Computed properties of ReMoO6 (Amm2)

ReMoO6 was built from WMoO6 (Pm; itself made from MoO3 by substitution) by replacing W by Re.

Structure relaxed by rVV10 in the program VASP. Relaxed separately: LDA+U (our DFT code; an effective U of 3.7 eV on Cr d and 4 eV on Mo d (orthogonalised atomic orbitals)).

Computing times, on virtual CPUs of a shared Intel Xeon (Granite Rapids) server
Method | k-points | One run
rVV10 (VASP) | 10×10×5 | not given
LDA+U (our DFT code) | 10×10×5 | 65 s on 1 CPU
r2SCAN (our DFT code) | 10×10×5 | 2.7 min on 1 CPU
One run is the wall time to compute the 8-atom cell from scratch, at fixed geometry with those k-points, plus any analysis of its bands, orbitals and charges, which differs between methods.

The density of states is a broadened average over interpolated bands, and can be 20% or more from the value at the Fermi level itself. The geometry comes from the rVV10 functional, which tends to make lattice constants too large, by up to about 3%.

data_ReMoO6
_symmetry_space_group_name_H-M 'Amm2'
_symmetry_Int_Tables_number 38
_cell_length_a 3.788
_cell_length_b 3.803
_cell_length_c 14.018
_cell_angle_alpha 90
_cell_angle_beta 90
_cell_angle_gamma 90
loop_
_atom_site_label
_atom_site_fract_x
_atom_site_fract_y
_atom_site_fract_z
O1 0.5 0 0.5877
O2 0 0 0.4098
O3 0 0 0.0611
O4 0.5 0 0.9299
O5 0.5 0 0.2282
O6 0 0 0.7767
Mo1 0.5 0 0.1075
Re1 0 0 0.8991

Property | rVV10 | LDA+U
Formation energy (eV/atom) | −1.873 | n/a
Volume per atom (Å³) | 12.62 | 11.76
Density of states at E_F (states/eV per atom) | 0.20 | 0.16

It has no band gap in rVV10, and the states at the Fermi level are mainly Re d, O p and Mo d.